Relaxed structures: Hf2Co4Ga3

Films of Hf2Co4Ga3 were cut with (001), (010) or (110) faces. Each has the bulk's composition, and bare surfaces. Indices refer to the conventional cell of the ordered crystal (C2/m). The in-plane lattice was held at the bulk's, and all atoms relaxed.

The (001) surface of Hf2Co4Ga3 (C2/m), 7.8 Å film, spin-polarized, relaxed in r2SCAN (doubtful):
9
Lattice="4.3083 -0.0125 0 -2.1252 3.7476 0 0 0 19.3858" pbc="T T F"
Ga -1.085 3.14 6.469
Co 3.232 0.617 7.17
Hf 1.066 1.882 7.921
Co -1.087 3.141 8.899
Ga 3.206 0.632 9.693
Co 1.065 1.883 10.487
Hf -1.089 3.142 11.465
Co 3.179 0.647 12.216
Ga 1.063 1.884 12.917

The (001) surface of Hf2Co4Ga3 (C2/m), 7.8 Å film, spin-polarized, relaxed in PBEsol:
9
Lattice="4.2527 0.0004 0 -2.0867 3.7055 0 0 0 19.3858" pbc="T T F"
Ga -1.064 3.108 6.459
Co 3.175 0.63 7.294
Hf 1.055 1.869 7.896
Co -1.06 3.105 8.921
Ga 3.166 0.635 9.693
Co 1.052 1.871 10.465
Hf -1.063 3.107 11.49
Co 3.157 0.641 12.092
Ga 1.057 1.868 12.927

The (010) surface of Hf2Co4Ga3 (C2/m), 8.6 Å film, spin-polarized, relaxed in r2SCAN:
36
Lattice="7.8524 0.3319 0 -0.867 7.4086 0 0 0 19.4388" pbc="T T F"
Ga 3.149 1.703 6.267
Ga 3.836 6.037 6.267
Hf 6.036 1.336 6.486
Hf 0.95 6.405 6.486
Co 0.771 1.439 6.617
Ga -0.434 3.704 6.554
Co 4.8 3.7 6.559
Co 2.185 4.041 6.559
Co 6.214 6.302 6.617
Ga 0 0 8.627
Co 2.715 0.338 8.564
Ga 4.321 2.4 8.607
Co 6.727 2.629 8.627
Co 0.258 5.112 8.627
Ga 2.665 5.34 8.607
Co 4.27 7.402 8.564
Hf 1.446 2.72 8.664
Hf 5.539 5.021 8.664
Hf 5.973 1.317 10.775
Co 0.692 1.408 10.812
Ga 3.098 1.636 10.831
Ga -0.434 3.704 10.812
Ga 3.887 6.105 10.831
Co 6.294 6.333 10.812
Hf 1.012 6.424 10.775
Co 4.704 3.698 10.875
Co 2.282 4.043 10.875
Co 6.648 2.597 12.822
Co 0.338 5.143 12.822
Ga 0 0 12.885
Co 2.619 0.336 12.88
Co 4.366 7.404 12.88
Hf 1.383 2.7 12.953
Hf 5.602 5.04 12.953
Ga 4.269 2.333 13.172
Ga 2.716 5.408 13.172

The (110) surface of Hf2Co4Ga3 (C2/m), 11.1 Å film, spin-polarized, relaxed in r2SCAN (doubtful):
27
Lattice="7.8524 0.2856 0 -0.4335 4.2896 0 0 0 23.1075" pbc="T T F"
Hf 2.034 0.453 6.591
Ga 4.473 4.075 6.677
Co 7.272 0.435 6.82
Co 2.721 2.689 7.715
Co 5.509 2.133 7.829
Ga 0.176 2.36 7.776
Ga 3.716 0.625 8.857
Co 1.322 0.305 8.982
Hf 6.172 4.484 9.161
Hf 2.037 2.558 10.229
Ga 4.953 2.251 10.412
Co 7.353 2.454 10.378
Co 3.334 0.505 11.395
Ga 0.592 0.186 11.554
Co 5.269 4.443 11.712
Co 1.25 2.494 12.729
Ga 3.65 2.697 12.696
Hf 6.566 2.39 12.879
Hf 2.431 0.463 13.947
Co 7.715 0.353 14.126
Ga 4.887 4.322 14.251
Ga 0.575 2.302 15.332
Co 3.094 2.814 15.279
Co 5.882 2.259 15.392
Co 1.765 0.223 16.288
Ga 4.13 0.873 16.431
Hf 6.569 4.495 16.516

The (110) surface of Hf2Co4Ga3 (C2/m), 11.1 Å film, spin-polarized, relaxed in PBEsol:
27
Lattice="7.8657 0.0025 0 -0.5861 4.2121 0 0 0 23.1075" pbc="T T F"
Hf 1.83 0.315 6.603
Ga 4.322 3.652 6.739
Co 6.665 4.192 7.005
Co 2.475 2.508 7.692
Ga -0.024 2.205 7.815
Co 5.401 1.838 7.973
Ga 3.599 0.529 8.793
Co 1.223 0.23 9
Hf 5.926 4.077 9.233
Hf 1.93 2.467 10.186
Co 7.295 2.125 10.437
Ga 4.917 1.819 10.556
Co 3.085 0.471 11.346
Ga 0.587 0.161 11.554
Co 5.369 4.066 11.762
Ga 3.537 2.718 12.552
Co 1.16 2.412 12.671
Hf 6.524 2.07 12.922
Hf 2.529 0.46 13.874
Co 7.818 0.095 14.108
Ga 4.856 4.008 14.315
Co 3.054 2.7 15.134
Ga 0.613 2.329 15.293
Co 5.979 2.029 15.415
Co 1.789 0.345 16.102
Ga 4.133 0.886 16.369
Hf 7.21 0.01 16.504
